Relaxed structures: SiGe

Films of SiGe were cut with (001), (010) or (100) faces. Hydrogen caps every broken bond. Indices refer to the conventional cell of the ordered crystal (Pnnm). On the cubic axes of the simpler crystal in which Si and Ge aren't told apart, (001) is of the type {110}, (010) is of the type {110} and (100) is of the type {100}. The in-plane lattice was held at the bulk's, and all atoms relaxed.

SiGe (Pnnm), relaxed in HSE06 (VASP):
{"group": "Pnnm", "cell": {"a": 5.544, "b": 7.842, "c": 3.926}, "sites": [["Ge", "4g", 0.1307, 0.1269, 0], ["Si", "4g", 0.1198, 0.6232, 0]]}

The (001) surface of SiGe (Pnnm), 7.9 Å film, hydrogen-capped, relaxed in HSE06 (VASP):
24
Lattice="5.5429 0 0 0 7.8477 0 0 0 21.446" pbc="T T F"
H 1.588 0.974 6.549
H 3.955 6.874 6.549
H 4.012 2.938 6.594
H 1.531 4.91 6.594
Ge 0.704 0.996 7.808
Si 4.887 2.957 7.803
Si 0.656 4.891 7.803
Ge 4.839 6.852 7.808
Si 2.11 0.969 9.742
Ge 3.496 2.93 9.748
Ge 2.047 4.918 9.748
Si 3.433 6.879 9.742
Ge 0.725 0.994 11.698
Si 4.881 2.955 11.704
Si 0.662 4.893 11.704
Ge 4.818 6.854 11.698
Si 2.116 0.967 13.643
Ge 3.475 2.928 13.638
Ge 2.068 4.92 13.638
Si 3.427 6.88 13.643
H 1.241 0.986 14.852
H 4.359 2.95 14.897
H 1.184 4.898 14.897
H 4.302 6.862 14.852

The (001) surface of SiGe (Pnnm), 7.9 Å film, hydrogen-capped, relaxed in PBEsol (GPAW):
24
Lattice="5.5426 0 0 0 7.8605 0 0 0 21.446" pbc="T T F"
H 1.607 0.968 6.529
H 3.935 6.892 6.529
H 3.997 2.937 6.574
H 1.546 4.924 6.574
Ge 0.704 0.996 7.807
Si 4.887 2.962 7.794
Si 0.656 4.899 7.794
Ge 4.838 6.864 7.807
Si 2.111 0.97 9.742
Ge 3.497 2.936 9.746
Ge 2.046 4.925 9.746
Si 3.432 6.891 9.742
Ge 0.725 0.994 11.7
Si 4.882 2.96 11.704
Si 0.66 4.9 11.704
Ge 4.817 6.866 11.7
Ge 3.476 2.934 13.639
Ge 2.067 4.927 13.639
Si 2.115 0.968 13.652
Si 3.427 6.892 13.652
H 1.226 0.993 14.872
H 4.379 2.962 14.917
H 1.164 4.899 14.917
H 4.317 6.867 14.872

The (001) surface of SiGe (Pnnm), 7.9 Å film, hydrogen-capped, relaxed in r2SCAN (VASP):
24
Lattice="5.537 0 0 0 7.8453 0 0 0 21.446" pbc="T T F"
H 1.584 0.97 6.551
H 4.006 2.933 6.593
H 1.531 4.912 6.593
H 3.953 6.875 6.551
Ge 0.702 0.996 7.812
Si 4.88 2.956 7.802
Si 0.657 4.89 7.802
Ge 4.835 6.849 7.812
Si 2.107 0.968 9.743
Ge 3.492 2.929 9.748
Ge 2.045 4.917 9.748
Si 3.43 6.877 9.743
Ge 0.723 0.994 11.698
Si 4.875 2.954 11.703
Si 0.662 4.891 11.703
Ge 4.814 6.851 11.698
Si 2.112 0.967 13.645
Ge 3.47 2.927 13.634
Ge 2.067 4.919 13.634
Si 3.425 6.878 13.645
H 1.237 0.989 14.853
H 4.352 2.953 14.895
H 1.185 4.892 14.895
H 4.3 6.856 14.853

The (010) surface of SiGe (Pnnm), 11.8 Å film, hydrogen-capped, relaxed in HSE06 (VASP):
16
Lattice="3.9224 0 0 0 5.5429 0 0 0 25.3866" pbc="T T F"
H 1.961 2.92 6.549
H 0 5.347 6.618
Si 0 0.678 7.828
Ge 1.961 2.034 7.807
Si 0 4.877 9.745
Ge 1.961 3.495 9.77
Ge 0 0.724 11.7
Si 1.961 2.108 11.727
Si 1.961 3.435 13.659
Ge 0 4.819 13.687
Si 0 0.666 15.642
Ge 1.961 2.048 15.617
Ge 1.961 3.509 17.58
Si 0 4.865 17.559
H 0 0.196 18.769
H 1.961 2.623 18.837

The (010) surface of SiGe (Pnnm), 11.8 Å film, hydrogen-capped, relaxed in PBEsol (GPAW):
16
Lattice="3.9364 0 0 0 5.5426 0 0 0 25.3866" pbc="T T F"
H 1.968 2.941 6.527
H 0 5.333 6.597
Si 0 0.678 7.821
Ge 1.968 2.035 7.802
Si 0 4.877 9.74
Ge 1.968 3.495 9.766
Ge 0 0.725 11.699
Si 1.968 2.108 11.727
Si 1.968 3.435 13.66
Ge 0 4.818 13.687
Si 0 0.666 15.646
Ge 1.968 2.048 15.621
Ge 1.968 3.508 17.585
Si 0 4.865 17.566
H 0 0.209 18.789
H 1.968 2.602 18.86

The (010) surface of SiGe (Pnnm), 11.8 Å film, hydrogen-capped, relaxed in r2SCAN (VASP):
16
Lattice="3.928 0 0 0 5.537 0 0 0 25.3866" pbc="T T F"
H 1.964 2.919 6.554
H 0 5.343 6.617
Si 0 0.678 7.829
Ge 1.964 2.03 7.811
Si 0 4.869 9.745
Ge 1.964 3.49 9.771
Ge 0 0.722 11.699
Si 1.964 2.104 11.728
Si 1.964 3.433 13.659
Ge 0 4.815 13.688
Si 0 0.668 15.642
Ge 1.964 2.047 15.616
Ge 1.964 3.507 17.576
Si 0 4.859 17.558
H 0 0.194 18.77
H 1.964 2.618 18.832

The (100) surface of SiGe (Pnnm), 11.1 Å film, hydrogen-capped, relaxed in HSE06 (VASP):
24
Lattice="7.8477 0 0 0 3.9224 0 0 0 24.5879" pbc="T T F"
H 2.955 0.779 6.502
H 2.955 3.143 6.502
H 6.857 0.813 6.582
H 6.857 3.11 6.582
Ge 2.93 1.961 7.449
Si 6.878 1.961 7.496
Si 0.968 1.961 8.805
Ge 4.918 1.961 8.861
Ge 0.994 0 10.188
Si 4.892 0 10.243
Si 2.958 0 11.571
Ge 6.851 0 11.634
Ge 2.927 1.961 12.954
Si 6.882 1.961 13.017
Si 0.968 1.961 14.344
Ge 4.918 1.961 14.4
Ge 0.995 0 15.727
Si 4.892 0 15.783
Si 2.955 0 17.092
Ge 6.853 0 17.139
H 2.933 1.149 18.006
H 2.933 2.774 18.006
H 6.879 1.182 18.086
H 6.879 2.741 18.086

The (100) surface of SiGe (Pnnm), 11.1 Å film, hydrogen-capped, relaxed in PBEsol (GPAW):
24
Lattice="7.8605 0 0 0 3.9364 0 0 0 24.5879" pbc="T T F"
H 2.965 0.749 6.504
H 2.965 3.187 6.504
H 6.864 0.797 6.58
H 6.864 3.14 6.58
Ge 2.937 1.968 7.458
Si 6.889 1.968 7.502
Si 0.968 1.968 8.81
Ge 4.927 1.968 8.871
Ge 0.993 0 10.192
Si 4.9 0 10.249
Si 2.963 0 11.57
Ge 6.863 0 11.638
Ge 2.932 1.968 12.95
Si 6.893 1.968 13.018
Si 0.97 1.968 14.339
Ge 4.924 1.968 14.396
Ge 0.996 0 15.717
Si 4.898 0 15.778
Si 2.959 0 17.086
Ge 6.867 0 17.13
H 2.933 1.171 18.008
H 2.933 2.765 18.008
H 6.895 1.219 18.084
H 6.895 2.717 18.084

The (100) surface of SiGe (Pnnm), 11.1 Å film, hydrogen-capped, relaxed in r2SCAN (VASP):
24
Lattice="7.8453 0 0 0 3.928 0 0 0 24.5879" pbc="T T F"
H 2.959 0.78 6.524
H 2.959 3.148 6.524
H 6.85 0.816 6.591
H 6.85 3.112 6.591
Ge 2.931 1.964 7.471
Si 6.874 1.964 7.506
Si 0.966 1.964 8.815
Ge 4.92 1.964 8.874
Ge 0.992 0 10.194
Si 4.892 0 10.25
Si 2.956 0 11.572
Ge 6.848 0 11.638
Ge 2.926 1.964 12.95
Si 6.879 1.964 13.016
Si 0.97 1.964 14.338
Ge 4.915 1.964 14.394
Ge 0.997 0 15.714
Si 4.888 0 15.773
Si 2.952 0 17.082
Ge 6.853 0 17.117
H 2.927 1.148 17.996
H 2.927 2.78 17.996
H 6.882 1.184 18.064
H 6.882 2.744 18.064
